Crystal record: CsRbH2Br4 (I422)

CsRbH2Br4 was derived from CsRbH2Cl4 (I422) by replacing Cl by Br.

Method
Structure relaxed by r2SCAN in our DFT code. Also run on that structure: G0W0@r2SCAN (VASP). Relaxed separately: PBEsol (our DFT code) and the hybrid r2SCAN0+SOC (our DFT code).

Computing times, on virtual CPUs of a shared AMD EPYC server
Method | k-points | One run
r2SCAN (our DFT code) | 5×5×5 | 53 s on 1 CPU
PBEsol (our DFT code) | 5×5×5 | 32 s on 1 CPU
LAK (VASP) | 5×5×5 | not given
HSE06 (VASP) | 3×3×3 | not given
r2SCAN0+SOC (our DFT code) | 3×3×3 | 3.2 min on 4 CPUs
G0W0@r2SCAN (VASP) | 3×3×3 | not given
evGW0@r2SCAN (VASP) | 2×2×2 | not given
One run is the wall time to compute the 8-atom cell from scratch, at fixed geometry with those k-points, plus any analysis of its bands, orbitals and charges, which differs between methods. Semilocal runs correct the energies, forces and stresses of HSE06 (VASP) and r2SCAN0+SOC (our DFT code) for a coarse k-mesh, and a single run's time leaves them out.

The G0W0@r2SCAN gap is rough, as its basis and k-mesh aren't fully converged. The formation energy's elemental references include the Br2 molecule. r2SCAN0 is a global hybrid on r2SCAN. r2SCAN0 typically makes a semiconductor's gap 0.7 eV too wide.

Structure
data_CsRbH2Br4
_symmetry_space_group_name_H-M 'I422'
_symmetry_Int_Tables_number 97
_cell_length_a 7.657
_cell_length_b 7.657
_cell_length_c 9.02
_cell_angle_alpha 90
_cell_angle_beta 90
_cell_angle_gamma 90
loop_
_atom_site_label
_atom_site_fract_x
_atom_site_fract_y
_atom_site_fract_z
H1 0 0.5 0.25
Br1 0.3426 0.1574 0.25
Rb1 0 0 0.5
Cs1 0 0 0

Cs has 8 Br at 3.66 Å; Rb has 8 Br at 3.66 Å.

Stability
At 0 K, r2SCAN finds no imaginary vibration at the zone centre.

Properties
Band gap (eV): r2SCAN gives 5.17, G0W0@r2SCAN gives 7.02, PBEsol gives 4.45, r2SCAN0+SOC gives 6.48
Formation energy (eV/atom): r2SCAN gives −1.268, PBEsol gives −1.182
Volume per atom (Å³): r2SCAN gives 33.05, PBEsol gives 31.86, r2SCAN0+SOC gives 32.80
Mean static permittivity: r2SCAN gives 7.7, PBEsol gives 7.5
Bulk modulus (GPa): PBEsol gives 11
Harmonic-mean electron mass (m_e): r2SCAN gives 0.372, PBEsol gives 0.349

In r2SCAN the gap is direct; the valence edge is mainly Br p; the conduction edge is mainly Rb s, Cs s and Br s. The self-consistent evGW0@r2SCAN in the program VASP gives a band gap of 7.35 eV. The cohesive energies that follow leave out zero-point motion and spin-orbit coupling. Auxiliary-field quantum Monte Carlo (AFQMC, in our DFT code with VASP) gives a cohesive energy of 2.66 ± 0.08 eV/atom at the r2SCAN geometry, while PBEsol gives 2.66, r2SCAN gives 2.60, Hartree-Fock gives 1.77 and the RPA on Hartree-Fock's orbitals gives 2.44.